Relaxed structures: Fe3Co3Mg2C2

A uniaxial stress strained Fe3Co3Mg2C2 along [110]. Positive strain is tensile. The atoms and the rest of the lattice relaxed, so that the only stress is the imposed one.

Fe3Co3Mg2C2 (P4mm), -0.5% uniaxial strain along [110], spin-polarized, relaxed in PBEsol (VASP):
{"group": "Cmm2", "cell": {"a": 5.279, "b": 5.317, "c": 7.518}, "sites": [["C", "2b", 0, 0.5, 0.2488], ["C", "2b", 0, 0.5, 0.7494], ["Co", "2b", 0, 0.5, 0.9983], ["Co", "4c", 0.25, 0.25, 0.7504], ["Fe", "2b", 0, 0.5, 0.5001], ["Fe", "4c", 0.25, 0.25, 0.2507], ["Mg", "2a", 0, 0, 0.5073], ["Mg", "2a", 0, 0, 0.9939]]}

Fe3Co3Mg2C2 (P4mm), +0.5% uniaxial strain along [110], spin-polarized, relaxed in PBEsol (VASP):
{"group": "Cmm2", "cell": {"a": 5.294, "b": 5.332, "c": 7.508}, "sites": [["C", "2b", 0, 0.5, 0.2505], ["C", "2b", 0, 0.5, 0.7512], ["Co", "2b", 0, 0.5, 0.0017], ["Co", "4c", 0.25, 0.25, 0.2497], ["Fe", "2b", 0, 0.5, 0.4999], ["Fe", "4c", 0.25, 0.25, 0.7493], ["Mg", "2a", 0, 0, 0.0061], ["Mg", "2a", 0, 0, 0.4927]]}

Fe3Co3Mg2C2 (P4mm), +1% uniaxial strain along [110], spin-polarized, relaxed in PBEsol (VASP):
{"group": "Cmm2", "cell": {"a": 5.283, "b": 5.359, "c": 7.503}, "sites": [["C", "2b", 0, 0.5, 0.2504], ["C", "2b", 0, 0.5, 0.7512], ["Co", "2b", 0, 0.5, 0.0017], ["Co", "4c", 0.25, 0.25, 0.2497], ["Fe", "2b", 0, 0.5, 0.4999], ["Fe", "4c", 0.25, 0.25, 0.7493], ["Mg", "2a", 0, 0, 0.0062], ["Mg", "2a", 0, 0, 0.4927]]}

Fe3Co3Mg2C2 (P4mm), +1% uniaxial strain along [110], other dimensions held, spin-polarized, relaxed in PBEsol (VASP):
{"group": "Cmm2", "cell": {"a": 5.306, "b": 5.359, "c": 7.513}, "sites": [["C", "2b", 0, 0.5, 0.2504], ["C", "2b", 0, 0.5, 0.7512], ["Co", "2b", 0, 0.5, 0.0017], ["Co", "4c", 0.25, 0.25, 0.2497], ["Fe", "2b", 0, 0.5, 0.4999], ["Fe", "4c", 0.25, 0.25, 0.7493], ["Mg", "2a", 0, 0, 0.0063], ["Mg", "2a", 0, 0, 0.4926]]}
